Relaxed structures: In2Ga3P3As2

One point defect at a time was put into In2Ga3P3As2: Ga vacancy (site 1 of 3); Ga vacancy (site 3 of 3). The perfect cell has 40 atoms. Its lattice was held, and the atoms relaxed.

In2Ga3P3As2 (R3m), relaxed in r2SCAN+D3(BJ)-ATM (our DFT code):
{"group": "R3m", "cell": {"a": 4.024, "c": 49.593}, "sites": [["As", "3a", 0, 0, 0.3497], ["As", "3a", 0, 0, 0.9512], ["Ga", "3a", 0, 0, 0.0001], ["Ga", "3a", 0, 0, 0.1975], ["Ga", "3a", 0, 0, 0.8021], ["In", "3a", 0, 0, 0.4026], ["In", "3a", 0, 0, 0.5966], ["P", "3a", 0, 0, 0.1499], ["P", "3a", 0, 0, 0.5454], ["P", "3a", 0, 0, 0.7548]]}

In2Ga3P3As2 (R3m), relaxed in LDA (CP2K):
{"group": "R3m", "cell": {"a": 4.0, "c": 49.274}, "sites": [["As", "3a", 0, 0, 0.0489], ["As", "3a", 0, 0, 0.6503], ["Ga", "3a", 0, 0, 0.1978], ["Ga", "3a", 0, 0, 0.8024], ["Ga", "3a", 0, 0, 0.9998], ["In", "3a", 0, 0, 0.4034], ["In", "3a", 0, 0, 0.5973], ["P", "3a", 0, 0, 0.2452], ["P", "3a", 0, 0, 0.4547], ["P", "3a", 0, 0, 0.8501]]}

A neutral Ga vacancy (site 1 of 3) in In2Ga3P3As2 (R3m), 40-atom cell, relaxed in r2SCAN (our DFT code):
{"group": "R3m", "cell": {"a": 8.078, "c": 49.754}, "sites": [["As", "3a", 0, 0, 0.04], ["As", "3a", 0, 0, 0.6508], ["As", "9b", 0.0174, 0.5087, 0.6521], ["As", "9b", 0.1688, 0.3376, 0.382], ["Ga", "3a", 0, 0, 0.1987], ["Ga", "3a", 0, 0, 0.8016], ["Ga", "9b", 0.0004, 0.5002, 0.8027], ["Ga", "9b", 0.0062, 0.5031, 0.999], ["Ga", "9b", 0.1672, 0.3344, 0.5317], ["In", "3a", 0, 0, 0.4031], ["In", "3a", 0, 0, 0.5977], ["In", "9b", 0.0004, 0.5002, 0.5991], ["In", "9b", 0.1767, 0.3533, 0.7358], ["P", "3a", 0, 0, 0.2462], ["P", "3a", 0, 0, 0.4546], ["P", "3a", 0, 0, 0.8496], ["P", "9b", 0.0003, 0.5001, 0.8504], ["P", "9b", 0.1676, 0.3353, 0.5791], ["P", "9b", 0.1679, 0.3357, 0.7874]]}

A neutral Ga vacancy (site 1 of 3) in In2Ga3P3As2 (R3m), 40-atom cell, relaxed in PBEsol (our DFT code):
{"group": "R3m", "cell": {"a": 8.053, "c": 49.586}, "sites": [["As", "3a", 0, 0, 0.0368], ["As", "3a", 0, 0, 0.651], ["As", "9b", 0.0281, 0.5141, 0.653], ["As", "9b", 0.1694, 0.3388, 0.3818], ["Ga", "3a", 0, 0, 0.1992], ["Ga", "3a", 0, 0, 0.8011], ["Ga", "9b", 0.0007, 0.5004, 0.8027], ["Ga", "9b", 0.0093, 0.5047, 0.9986], ["Ga", "9b", 0.1674, 0.3348, 0.5317], ["In", "3a", 0, 0, 0.4031], ["In", "3a", 0, 0, 0.5979], ["In", "9b", 0.0017, 0.5009, 0.5998], ["In", "9b", 0.1796, 0.3592, 0.7354], ["P", "3a", 0, 0, 0.247], ["P", "3a", 0, 0, 0.4547], ["P", "3a", 0, 0, 0.8494], ["P", "9b", 0.0007, 0.5004, 0.8506], ["P", "9b", 0.1679, 0.3358, 0.5793], ["P", "9b", 0.1684, 0.3368, 0.7871]]}

A neutral Ga vacancy (site 1 of 3) in In2Ga3P3As2 (R3m), 40-atom cell, relaxed in r2SCAN+D3(BJ)-ATM (our DFT code):
{"group": "R3m", "cell": {"a": 8.048, "c": 49.593}, "sites": [["As", "3a", 0, 0, 0.0393], ["As", "3a", 0, 0, 0.6509], ["As", "9b", 0.0201, 0.51, 0.6523], ["As", "9b", 0.1689, 0.3378, 0.3819], ["Ga", "3a", 0, 0, 0.1988], ["Ga", "3a", 0, 0, 0.8015], ["Ga", "9b", 0.0005, 0.5002, 0.8027], ["Ga", "9b", 0.0069, 0.5034, 0.9989], ["Ga", "9b", 0.1672, 0.3345, 0.5316], ["In", "3a", 0, 0, 0.4032], ["In", "3a", 0, 0, 0.5977], ["In", "9b", 0.0008, 0.5004, 0.5993], ["In", "9b", 0.1773, 0.3545, 0.7357], ["P", "3a", 0, 0, 0.2464], ["P", "3a", 0, 0, 0.4547], ["P", "3a", 0, 0, 0.8495], ["P", "9b", 0.0004, 0.5002, 0.8504], ["P", "9b", 0.1677, 0.3354, 0.5791], ["P", "9b", 0.168, 0.336, 0.7874]]}

A neutral Ga vacancy (site 1 of 3) in In2Ga3P3As2 (R3m), 40-atom cell, relaxed in LDA (CP2K):
{"group": "R3m", "cell": {"a": 8.0, "c": 49.274}, "sites": [["As", "3a", 0, 0, 0.3489], ["As", "3a", 0, 0, 0.9639], ["As", "9b", 0.0057, 0.5029, 0.9515], ["As", "9b", 0.1814, 0.3628, 0.6801], ["Ga", "3a", 0, 0, 0.1991], ["Ga", "3a", 0, 0, 0.8007], ["Ga", "9b", 0.0016, 0.5008, 0.8017], ["Ga", "9b", 0.1671, 0.3341, 0.5306], ["Ga", "9b", 0.1715, 0.343, 0.3347], ["In", "3a", 0, 0, 0.4021], ["In", "3a", 0, 0, 0.597], ["In", "9b", 0.0273, 0.5137, 0.5981], ["In", "9b", 0.1677, 0.3353, 0.7334], ["P", "3a", 0, 0, 0.1507], ["P", "3a", 0, 0, 0.5453], ["P", "3a", 0, 0, 0.7528], ["P", "9b", 0.0026, 0.5013, 0.7541], ["P", "9b", 0.0037, 0.5019, 0.5463], ["P", "9b", 0.1671, 0.3341, 0.4827]]}

A neutral Ga vacancy (site 3 of 3) in In2Ga3P3As2 (R3m), 40-atom cell, relaxed in r2SCAN (our DFT code):
{"group": "R3m", "cell": {"a": 8.078, "c": 49.754}, "sites": [["As", "3a", 0, 0, 0.048], ["As", "3a", 0, 0, 0.6501], ["As", "9b", 0.1668, 0.3335, 0.3822], ["As", "9b", 0.168, 0.336, 0.9827], ["Ga", "3a", 0, 0, 0.8036], ["Ga", "3a", 0, 0, 0.9983], ["Ga", "9b", 0.0003, 0.5002, 0.8043], ["Ga", "9b", 0.0004, 0.5002, 0.9995], ["Ga", "9b", 0.0036, 0.5018, 0.1984], ["In", "3a", 0, 0, 0.4043], ["In", "3a", 0, 0, 0.5967], ["In", "9b", 0.1674, 0.3349, 0.7376], ["In", "9b", 0.1754, 0.3509, 0.9288], ["P", "3a", 0, 0, 0.237], ["P", "3a", 0, 0, 0.4552], ["P", "3a", 0, 0, 0.851], ["P", "9b", 0.167, 0.334, 0.7888], ["P", "9b", 0.1679, 0.3358, 0.5791], ["P", "9b", 0.1695, 0.3389, 0.1847]]}

A neutral Ga vacancy (site 3 of 3) in In2Ga3P3As2 (R3m), 40-atom cell, relaxed in PBEsol (our DFT code):
{"group": "R3m", "cell": {"a": 8.053, "c": 49.586}, "sites": [["As", "3a", 0, 0, 0.0474], ["As", "3a", 0, 0, 0.6503], ["As", "9b", 0.0014, 0.5007, 0.0492], ["As", "9b", 0.1691, 0.3382, 0.9819], ["Ga", "3a", 0, 0, 0.8038], ["Ga", "3a", 0, 0, 0.9972], ["Ga", "9b", 0.0013, 0.5007, 0.9996], ["Ga", "9b", 0.0027, 0.5014, 0.8052], ["Ga", "9b", 0.0058, 0.5029, 0.1983], ["In", "3a", 0, 0, 0.4056], ["In", "3a", 0, 0, 0.5968], ["In", "9b", 0.1681, 0.3362, 0.7378], ["In", "9b", 0.1792, 0.3584, 0.9278], ["P", "3a", 0, 0, 0.2317], ["P", "3a", 0, 0, 0.4567], ["P", "3a", 0, 0, 0.8513], ["P", "9b", 0.004, 0.502, 0.8526], ["P", "9b", 0.1673, 0.3346, 0.7891], ["P", "9b", 0.1681, 0.3362, 0.5791]]}

A neutral Ga vacancy (site 3 of 3) in In2Ga3P3As2 (R3m), 40-atom cell, relaxed in r2SCAN+D3(BJ)-ATM (our DFT code):
{"group": "R3m", "cell": {"a": 8.048, "c": 49.593}, "sites": [["As", "3a", 0, 0, 0.0478], ["As", "3a", 0, 0, 0.6502], ["As", "9b", 0.0002, 0.5001, 0.0489], ["As", "9b", 0.1683, 0.3366, 0.9825], ["Ga", "3a", 0, 0, 0.8036], ["Ga", "3a", 0, 0, 0.998], ["Ga", "9b", 0.0005, 0.5003, 0.9996], ["Ga", "9b", 0.0009, 0.5005, 0.8045], ["Ga", "9b", 0.004, 0.502, 0.1983], ["In", "3a", 0, 0, 0.4046], ["In", "3a", 0, 0, 0.5967], ["In", "9b", 0.1676, 0.3353, 0.7376], ["In", "9b", 0.1763, 0.3526, 0.9286], ["P", "3a", 0, 0, 0.2359], ["P", "3a", 0, 0, 0.4555], ["P", "3a", 0, 0, 0.8511], ["P", "9b", 0.1671, 0.3342, 0.7888], ["P", "9b", 0.168, 0.336, 0.5791], ["P", "9b", 0.168, 0.3361, 0.185]]}

A neutral Ga vacancy (site 3 of 3) in In2Ga3P3As2 (R3m), 40-atom cell, relaxed in LDA (CP2K):
{"group": "R3m", "cell": {"a": 8.0, "c": 49.274}, "sites": [["As", "3a", 0, 0, 0.3497], ["As", "3a", 0, 0, 0.9527], ["As", "9b", 0.005, 0.5025, 0.3515], ["As", "9b", 0.1675, 0.3349, 0.2841], ["Ga", "3a", 0, 0, 0.0029], ["Ga", "3a", 0, 0, 0.1962], ["Ga", "9b", 0.1673, 0.3347, 0.3337], ["Ga", "9b", 0.1682, 0.3363, 0.5281], ["Ga", "9b", 0.1696, 0.3392, 0.1351], ["In", "3a", 0, 0, 0.4032], ["In", "3a", 0, 0, 0.5943], ["In", "9b", 0.003, 0.5015, 0.5956], ["In", "9b", 0.0259, 0.5129, 0.4055], ["P", "3a", 0, 0, 0.1487], ["P", "3a", 0, 0, 0.5432], ["P", "3a", 0, 0, 0.7688], ["P", "9b", 0.0013, 0.5007, 0.5443], ["P", "9b", 0.003, 0.5015, 0.7542], ["P", "9b", 0.1692, 0.3383, 0.4806]]}
